Relaxed structures: InAlAsSb

The amount of Se in InAlAsSb was varied, by putting it in place of one As atom in cells of 28 and 16 atoms. In each cell the atoms and the lattice relaxed.

InAlAsSb (R3m), relaxed in PBE (VASP):
{"group": "R3m", "cell": {"a": 3.934, "c": 21.382}, "sites": [["Al", "3a", 0, 0, 0.9882], ["As", "3a", 0, 0, 0.2622], ["In", "3a", 0, 0, 0.5082], ["Sb", "3a", 0, 0, 0.7414]]}

Se substituting for As in InAlAsSb (R3m), 14.3% Se, relaxed in PBE (VASP):
{"group": "R3", "cell": {"a": 10.415, "c": 21.463}, "sites": [["Al", "3a", 0, 0, 0.0143], ["Al", "9b", 0.0532, 0.8124, 0.6772], ["Al", "9b", 0.144, 0.429, 0.0102], ["As", "9b", 0.0494, 0.808, 0.4026], ["As", "9b", 0.139, 0.4263, 0.7382], ["In", "3a", 0, 0, 0.4897], ["In", "9b", 0.0444, 0.8058, 0.1584], ["In", "9b", 0.1328, 0.4135, 0.4953], ["Sb", "3a", 0, 0, 0.2572], ["Sb", "9b", 0.0485, 0.8156, 0.9246], ["Sb", "9b", 0.153, 0.4319, 0.2601], ["Se", "3a", 0, 0, 0.739]]}

Se substituting for As in InAlAsSb (R3m), 25% Se, relaxed in PBE (VASP):
{"group": "R3m", "cell": {"a": 7.862, "c": 21.62}, "sites": [["Al", "3a", 0, 0, 0.0098], ["Al", "9b", 0.0005, 0.5003, 0.0105], ["As", "9b", 0.0014, 0.5007, 0.7367], ["In", "3a", 0, 0, 0.4902], ["In", "9b", 0.1749, 0.3498, 0.828], ["Sb", "3a", 0, 0, 0.2624], ["Sb", "9b", 0.0026, 0.5013, 0.258], ["Se", "3a", 0, 0, 0.7381]]}
